Orthorhombic Be4Te3O from first principles

Be4Te3O was derived from BeO (P42/mnm) by replacing 75% of the O by Te in an ordered pattern.

We optimised the atoms and lattice with plane-wave r2SCAN in VASP, keeping the symmetry. For comparison we relaxed it with PBEsol (VASP) and TM (VASP).

Computing times, on virtual CPUs of a shared Intel Xeon server
Method | k-points | One run
r2SCAN (VASP) | 5×5×8 | 3.4 min on 1 CPU
PBEsol (VASP) | 5×5×8 | 76 s on 1 CPU
mBJ (VASP) | 5×5×8 | 2.6 min on 1 CPU
TM (VASP) | 5×5×8 | 2.7 min on 1 CPU
One run is the wall time to compute the 8-atom cell from scratch, at fixed geometry with those k-points, plus any analysis of its bands, orbitals and charges, which differs between methods.

A machine-learned potential finds that this structure, once disturbed, distorts and gains at least 178 meV per atom. Optical values are for the mean permittivity over polarisations, from direct transitions, broadened by 0.1 eV or more, and lack excitons, local fields and phonons. They have a k-mesh of their own (10×10×16), which can leave them a few per cent off. In tests on transparent crystals, the index at 589 nm was typically 11% too high in PBEsol and 6% too high in r2SCAN. In tests on known crystals, the index and extinction at 193 nm were typically 0.1 off, and at times 0.6. TM is Tao and Mo's meta-GGA, which comes from an expansion of the density matrix.

Formation energy (eV/atom): r2SCAN gives −0.620, PBEsol gives −0.534, TM gives −0.503
Volume per atom (Å³): r2SCAN gives 19.11, PBEsol gives 18.50, TM gives 18.39
Reflectance at 589 nm (%): r2SCAN gives 22.5, PBEsol gives 25.2, TM gives 24.6
Refractive index at 589 nm: r2SCAN gives 2.80, PBEsol gives 3.00, TM gives 2.96
Extinction coefficient at 193 nm: r2SCAN gives 2.46, PBEsol gives 2.56, TM gives 2.57

It has no band gap in r2SCAN.

At 0 K, PBEsol finds it unstable, with imaginary vibration at the zone centre (down to 461i cm⁻¹).

The crystal is orthorhombic, Amm2 (No. 38), with a = 3.813 Å, b = 9.183 Å, c = 8.733 Å. Its sites are Be 4d (0, 0.367, 0.455), 2b (1/2, 0, 0.340), 2b (1/2, 0, 0.715); Te 2a (0, 0, 0.192), 4e (1/2, 0.298, 0.008); O 2a (0, 0, 0.827).